Relaxed structures: YSc2Hf3N6

Biaxial strain was applied to YSc2Hf3N6 in the (010) plane. Positive strain is tensile. Indices refer to the conventional cell of the ordered crystal (C2/m). On the hexagonal axes of the simpler crystal in which Sc and Y aren't told apart, (010) is of the type {11-20}. The atoms and the rest of the lattice relaxed, so that the only stress is the imposed one.

YSc2Hf3N6 (C2/m), relaxed in PBEsol (VASP):
{"group": "C2/m", "cell": {"a": 5.553, "b": 9.616, "c": 5.58, "beta": 109.36}, "sites": [["Hf", "2d", 0, 0.5, 0.5], ["Hf", "4h", 0, 0.1675, 0.5], ["N", "4i", 0.2455, 0.5, 0.2615], ["N", "8j", 0.2419, 0.3292, 0.7377], ["Sc", "4g", 0, 0.3333, 0], ["Y", "2a", 0, 0, 0]]}

YSc2Hf3N6 (C2/m), +1% biaxial strain in the (010) plane, relaxed in r2SCAN (VASP):
{"group": "C2/m", "cell": {"a": 5.643, "b": 9.628, "c": 5.674, "beta": 109.34}, "sites": [["Hf", "2d", 0, 0.5, 0.5], ["Hf", "4h", 0, 0.1678, 0.5], ["N", "4i", 0.2464, 0.5, 0.2635], ["N", "8j", 0.2414, 0.3294, 0.7353], ["Sc", "4g", 0, 0.3336, 0], ["Y", "2a", 0, 0, 0]]}

YSc2Hf3N6 (C2/m), +1% biaxial strain in the (010) plane, relaxed in PBEsol (VASP):
{"group": "C2/m", "cell": {"a": 5.608, "b": 9.566, "c": 5.636, "beta": 109.36}, "sites": [["Hf", "2d", 0, 0.5, 0.5], ["Hf", "4h", 0, 0.1674, 0.5], ["N", "4i", 0.2456, 0.5, 0.2618], ["N", "8j", 0.2419, 0.3294, 0.7369], ["Sc", "4g", 0, 0.3335, 0], ["Y", "2a", 0, 0, 0]]}

YSc2Hf3N6 (C2/m), +2% biaxial strain in the (010) plane, relaxed in r2SCAN (VASP):
{"group": "C2/m", "cell": {"a": 5.699, "b": 9.583, "c": 5.73, "beta": 109.34}, "sites": [["Hf", "2d", 0, 0.5, 0.5], ["Hf", "4h", 0, 0.1677, 0.5], ["N", "4i", 0.2466, 0.5, 0.2638], ["N", "8j", 0.2413, 0.3296, 0.7344], ["Sc", "4g", 0, 0.3339, 0], ["Y", "2a", 0, 0, 0]]}

YSc2Hf3N6 (C2/m), +2% biaxial strain in the (010) plane, relaxed in PBEsol (VASP):
{"group": "C2/m", "cell": {"a": 5.664, "b": 9.519, "c": 5.691, "beta": 109.36}, "sites": [["Hf", "2d", 0, 0.5, 0.5], ["Hf", "4h", 0, 0.1674, 0.5], ["N", "4i", 0.2457, 0.5, 0.2621], ["N", "8j", 0.2419, 0.3296, 0.736], ["Sc", "4g", 0, 0.3338, 0], ["Y", "2a", 0, 0, 0]]}

YSc2Hf3N6 (C2/m), +3% biaxial strain in the (010) plane, relaxed in r2SCAN (VASP):
{"group": "C2/m", "cell": {"a": 5.755, "b": 9.541, "c": 5.787, "beta": 109.34}, "sites": [["Hf", "2d", 0, 0.5, 0.5], ["Hf", "4h", 0, 0.1677, 0.5], ["N", "4i", 0.2469, 0.5, 0.2642], ["N", "8j", 0.2411, 0.3298, 0.7335], ["Sc", "4g", 0, 0.3342, 0], ["Y", "2a", 0, 0, 0]]}

YSc2Hf3N6 (C2/m), +3% biaxial strain in the (010) plane, relaxed in PBEsol (VASP):
{"group": "C2/m", "cell": {"a": 5.719, "b": 9.476, "c": 5.747, "beta": 109.36}, "sites": [["Hf", "2d", 0, 0.5, 0.5], ["Hf", "4h", 0, 0.1674, 0.5], ["N", "4i", 0.2459, 0.5, 0.2624], ["N", "8j", 0.2418, 0.3297, 0.7351], ["Sc", "4g", 0, 0.3342, 0], ["Y", "2a", 0, 0, 0]]}

YSc2Hf3N6 (C2/m), +3% biaxial strain in the (010) plane, other dimensions held, relaxed in r2SCAN (VASP):
{"group": "C2/m", "cell": {"a": 5.755, "b": 9.677, "c": 5.787, "beta": 109.34}, "sites": [["Hf", "2d", 0, 0.5, 0.5], ["Hf", "4h", 0, 0.1681, 0.5], ["N", "4i", 0.2474, 0.5, 0.265], ["N", "8j", 0.2409, 0.3298, 0.733], ["Sc", "4g", 0, 0.3341, 0], ["Y", "2a", 0, 0, 0]]}

YSc2Hf3N6 (C2/m), +3% biaxial strain in the (010) plane, other dimensions held, relaxed in PBEsol (VASP):
{"group": "C2/m", "cell": {"a": 5.719, "b": 9.616, "c": 5.747, "beta": 109.36}, "sites": [["Hf", "2d", 0, 0.5, 0.5], ["Hf", "4h", 0, 0.1677, 0.5], ["N", "4i", 0.2465, 0.5, 0.2633], ["N", "8j", 0.2415, 0.3297, 0.7346], ["Sc", "4g", 0, 0.334, 0], ["Y", "2a", 0, 0, 0]]}
